Sr3CaMg8 (P3m1)

This crystal was built from CaMg2 (P63/mmc) by replacing 75% of the Ca by Sr in an ordered pattern.

PBE: plane-wave DFT (VASP), gave the structure
PET-MAD-S 1.6: machine-learned potential, relaxed for itself

Computing times, on virtual CPUs of a shared server
Method | k-points | One run
PBE (VASP) | 5×5×3 | 2.5 min on 1 CPU
r2SCAN (VASP) | 5×5×3 | 4.8 min on 2 CPUs
PET-MAD-S 1.6 | n/a | under 1 s on 1 CPU
One run is the wall time to compute the 12-atom cell from scratch, at fixed geometry with those k-points, plus any analysis of its bands, orbitals and charges, which differs between methods.

The density of states is a broadened average over interpolated bands, and can be 20% or more from the value at the Fermi level itself. In a related crystal, the density of states within 0.4 eV of E_F still moved on a denser k-mesh.

The crystal is trigonal (P3m1). Its primitive cell in POSCAR format:
Sr3CaMg8
1.0
6.4246 0 0
-3.2123 5.5639 0
0 0 10.2662
Mg Sr Ca
8 3 1
Direct
0.1675 0.3349 0.7477
0.8317 0.1683 0.2527
0.3367 0.1683 0.2527
0.6651 0.8325 0.7477
0 0 0.0006
0 0 0.5006
0.8317 0.6633 0.2527
0.1675 0.8325 0.7477
0.3333 0.6667 0.4422
0.6667 0.3333 0.9343
0.3333 0.6667 0.0615
0.6667 0.3333 0.5593

At 0 K, PET-MAD-S 1.6 finds no imaginary vibration in a supercell of 48 atoms.

Method | Formation energy (eV/atom) | Volume per atom (Å³) | Bulk modulus (GPa) | Density of states within 0.4 eV of E_F (states/eV per atom)
PBE | −0.099 | 30.58 | n/a | 0.77
PET-MAD-S 1.6 | −0.128 | 31.27 | 25 | n/a

It has no band gap in PBE, and the states at the Fermi level are mainly Mg p and Sr d. Local-orbital PBE+D3(BJ) in the program CP2K has no result, as it failed a test of convergence.